Orthorhombic Nb4Co5NiAl2 from first principles

Nb4Co5NiAl2 was derived from Nb2Co3Al (P63/mmc) by replacing 16.7% of the Co by Ni in an ordered pattern.

r2SCAN: meta-GGA DFT, gave the structure
HSE06: hybrid DFT, relaxed for itself
PBEsol: plane-wave DFT, relaxed for itself

Computing times, on virtual CPUs of a shared AMD EPYC server
Method | k-points | One run
r2SCAN | 7×7×4 | 2 min on 1 CPU
PBEsol | 7×7×4 | 78 s on 1 CPU
r2SCAN+rVV10 | 7×7×4 | 74 s on 1 CPU
HSE06 | 7×7×4 | 1.9 min on 6 CPUs
One run is the wall time to compute the 12-atom cell from scratch, at fixed geometry with those k-points, plus any analysis of its bands, orbitals and charges, which differs between methods.

The properties listed below are for a state with no moment on Co or Ni. HSE06 tends to make a metal's bands too wide and its moments too large, so a GGA is often nearer to measurement. The density of states is a broadened average over interpolated bands, and can be 20% or more from the value at the Fermi level itself.

{"space_group": "Amm2 (No. 38)", "abc_angstrom": [7.601, 4.893, 8.426], "angles": [90, 90, 90], "sites": [["Al", "4c", 0.2505, 0, 0.0008], ["Ni", "2b", 0.5, 0, 0.1686], ["Co", "2a", 0, 0, 0.8269], ["Co", "4d", 0, 0.2583, 0.0849], ["Co", "4e", 0.5, 0.2405, 0.4102], ["Nb", "4c", 0.3085, 0, 0.669], ["Nb", "4c", 0.1865, 0, 0.3374]]}

Formation energy (eV/atom): r2SCAN gives −0.228, HSE06 gives −0.001, PBEsol gives −0.337
Volume per atom (Å³): r2SCAN gives 13.06, HSE06 gives 12.90, PBEsol gives 12.88
Bulk modulus (GPa): r2SCAN gives 219, PBEsol gives 221
Density of states within 0.4 eV of E_F (states/eV per atom): r2SCAN gives 1.16, HSE06 gives 0.66, PBEsol gives 1.23
Shear modulus (GPa): r2SCAN gives 90, PBEsol gives 95
Debye temperature from elasticity (K): r2SCAN gives 467, PBEsol gives 478

It has no band gap in r2SCAN, and the states at the Fermi level are mainly Co d and Nb d. It has none in HSE06 either.

At 0 K, PBEsol finds no imaginary vibration at the zone centre.